Hexagonal Cu6Sn2BiSb from first principles

Cu6Sn2BiSb was built from Ni6In2BiSb (P-6m2; itself made from Ni3InSb by substitution) by replacing Ni by Cu, then replacing In by Sn.

How was it computed?
We optimised the atoms and lattice with plane-wave r2SCAN in VASP, keeping the symmetry. For comparison we relaxed it with PBEsol (VASP) and the machine-learned potential PET-OMAD-S.

Computing times, on virtual CPUs of a shared Intel Xeon server
Method | k-points | One run
r2SCAN (VASP) | 8×8×3 | not given
PBEsol (VASP) | 8×8×3 | not given
OFR2 (VASP) | 8×8×3 | not given
rSCAN (GPAW) | 8×8×3 | 10 min on 8 CPUs
PET-OMAD-S | n/a | under 1 s on 1 CPU
One run is the wall time to compute the 10-atom cell from scratch, at fixed geometry with those k-points, plus any analysis of its bands, orbitals and charges, which differs between methods.

A machine-learned potential finds that this structure, once disturbed, distorts and gains at least 41 meV per atom. Optical values are for the mean permittivity over polarisations, from direct transitions, broadened by 0.1 eV or more, and lack excitons, local fields and phonons. They have a k-mesh of their own (12×12×4), which can leave them a few per cent off. Free electrons have Gaussian fillings of 0.2 eV here, and an assumed damping of 0.1 eV. In tests on known metals, the reflectance of orange or red light was typically 5 points off, but up to 30 in coloured ones such as copper and gold.

Where are the atoms?
The crystal is hexagonal (P-6m2). Its primitive cell in JSON:
{"lattice_angstrom": [[4.4336, 0.0, 0.0], [-2.2168, 3.8396, 0.0], [0.0, 0.0, 10.73]], "species": ["Cu", "Cu", "Cu", "Cu", "Cu", "Cu", "Sn", "Sn", "Sb", "Bi"], "fractional": [[0.3333, 0.6667, 0.1406], [0.3333, 0.6667, 0.8594], [0.0, 0.0, 0.0], [0.3333, 0.6667, 0.6261], [0.3333, 0.6667, 0.3739], [0.0, 0.0, 0.5], [0.0, 0.0, 0.7498], [0.0, 0.0, 0.2502], [0.6667, 0.3333, 0.5], [0.6667, 0.3333, 0.0]]}

What is known of its stability?
At 0 K, PET-OMAD-S finds it unstable against strain. In r2SCAN it is unstable against its elements.

What does the calculation predict?
Property | Method and value
Formation energy (eV/atom) | r2SCAN gives 0.228, PBEsol gives 0.170, PET-OMAD-S gives 0.160
Volume per atom (Å³) | r2SCAN gives 18.27, PBEsol gives 17.88, PET-OMAD-S gives 17.89
Reflectance at 589 nm (%) | r2SCAN gives 74.4, PBEsol gives 73.4
Refractive index at 589 nm | r2SCAN gives 1.82, PBEsol gives 2.04

It has no band gap in r2SCAN.